Relaxed structures: BaCu2As2

In BaCu2As2, every Cu atom was replaced by Fe, Pd or Ag. Each began in the structure of BaCu2As2, and the atoms and the lattice relaxed within its symmetry.

BaCu2As2 (I4/mmm), relaxed in PBE (VASP):
{"group": "I4/mmm", "cell": {"a": 4.285, "c": 11.53}, "sites": [["As", "4e", 0, 0, 0.3606], ["Ba", "2a", 0, 0, 0], ["Cu", "4d", 0, 0.5, 0.25]]}

BaFe2As2 (I4/mmm), relaxed in PBE (VASP) (doubtful):
{"group": "I4/mmm", "cell": {"a": 3.972, "c": 12.637}, "sites": [["As", "4e", 0, 0, 0.3451], ["Ba", "2a", 0, 0, 0], ["Fe", "4d", 0, 0.5, 0.25]]}

BaAg2As2 (I4/mmm), relaxed in PBE (VASP) (doubtful):
{"group": "I4/mmm", "cell": {"a": 4.594, "c": 11.428}, "sites": [["Ag", "4d", 0, 0.5, 0.25], ["As", "4e", 0, 0, 0.3838], ["Ba", "2a", 0, 0, 0]]}

BaPd2As2 (I4/mmm), held on the lattice of BaCu2As2, relaxed in PBE (VASP):
{"group": "I4/mmm", "cell": {"a": 4.285, "c": 11.531}, "sites": [["As", "4e", 0, 0, 0.3669], ["Ba", "2a", 0, 0, 0], ["Pd", "4d", 0, 0.5, 0.25]]}
